Relaxed structures: Sb2Te3

In Sb2Te3, every Te atom was replaced by S or Se. Each began in the structure of Sb2Te3, and the atoms and the lattice relaxed within its symmetry.

Sb2Te3 (Fdd2), relaxed in r2SCAN (VASP):
{"group": "Fdd2", "cell": {"a": 13.412, "b": 13.704, "c": 7.709}, "sites": [["Sb", "16b", 0.0546, 0.3747, 0.5009], ["Te", "8a", 0, 0, 0.324], ["Te", "16b", 0.1026, 0.302, 0.1272]]}

Sb2Te3 (Fdd2), relaxed in TPSS (VASP):
{"group": "Fdd2", "cell": {"a": 13.355, "b": 13.84, "c": 7.459}, "sites": [["Sb", "16b", 0.0541, 0.3758, 0.5036], ["Te", "8a", 0, 0, 0.3373], ["Te", "16b", 0.1029, 0.3015, 0.1179]]}

Sb2S3 (Fdd2), unstable to distortion according to a learned potential, relaxed in HSE06 (VASP) (doubtful: two programs disagree under PBEsol):
{"group": "Fdd2", "cell": {"a": 11.908, "b": 13.631, "c": 7.638}, "sites": [["S", "8a", 0, 0, 0.5211], ["S", "16b", 0.0442, 0.122, 0.1449], ["Sb", "16b", 0.1249, 0.2123, 0.5097]]}

Sb2S3 (Fdd2), unstable to distortion according to a learned potential, relaxed in PBEsol (VASP) (doubtful: two programs disagree under PBEsol):
{"group": "Fdd2", "cell": {"a": 11.496, "b": 12.649, "c": 7.206}, "sites": [["S", "8a", 0, 0, 0.5456], ["S", "16b", 0.052, 0.1355, 0.1423], ["Sb", "16b", 0.1132, 0.1978, 0.5]]}

Sb2S3 (Fdd2), unstable to distortion according to a learned potential, relaxed in r2SCAN (VASP) (doubtful: it relaxed to a cell whose proportions differ from the given one's by over 8%):
{"group": "Fdd2", "cell": {"a": 11.877, "b": 13.538, "c": 7.023}, "sites": [["S", "8a", 0, 0, 0.5481], ["S", "16b", 0.0475, 0.1221, 0.1319], ["Sb", "16b", 0.1226, 0.2069, 0.5092]]}

Sb2S3 (Fdd2), unstable to distortion according to a learned potential, relaxed in TPSS (VASP):
{"group": "Fdd2", "cell": {"a": 11.703, "b": 13.136, "c": 7.885}, "sites": [["S", "8a", 0, 0, 0.516], ["S", "16b", 0.0482, 0.1313, 0.1537], ["Sb", "16b", 0.1189, 0.2056, 0.5034]]}

Sb2Se3 (Fdd2), unstable to distortion according to a learned potential, relaxed in HSE06 (VASP) (doubtful: two programs disagree under PBEsol):
{"group": "Fdd2", "cell": {"a": 12.459, "b": 13.287, "c": 7.577}, "sites": [["Sb", "16b", 0.1245, 0.2014, 0.5044], ["Se", "8a", 0, 0, 0.544], ["Se", "16b", 0.051, 0.1347, 0.1387]]}

Sb2Se3 (Fdd2), unstable to distortion according to a learned potential, relaxed in PBEsol (VASP) (doubtful: two programs disagree under PBEsol):
{"group": "Fdd2", "cell": {"a": 12.449, "b": 12.778, "c": 7.012}, "sites": [["Sb", "16b", 0.1186, 0.3043, 0.497], ["Se", "8a", 0, 0, 0.9235], ["Se", "16b", 0.0515, 0.3588, 0.8762]]}

Sb2Se3 (Fdd2), unstable to distortion according to a learned potential, relaxed in r2SCAN (VASP) (doubtful: two programs disagree under PBEsol):
{"group": "Fdd2", "cell": {"a": 12.507, "b": 13.172, "c": 7.335}, "sites": [["Sb", "16b", 0.1218, 0.1969, 0.5025], ["Se", "8a", 0, 0, 0.5594], ["Se", "16b", 0.052, 0.1366, 0.1329]]}

Sb2Se3 (Fdd2), unstable to distortion according to a learned potential, relaxed in TPSS (VASP):
{"group": "Fdd2", "cell": {"a": 12.382, "b": 13.139, "c": 7.815}, "sites": [["Sb", "16b", 0.1205, 0.1976, 0.4999], ["Se", "8a", 0, 0, 0.5407], ["Se", "16b", 0.0531, 0.1406, 0.1449]]}
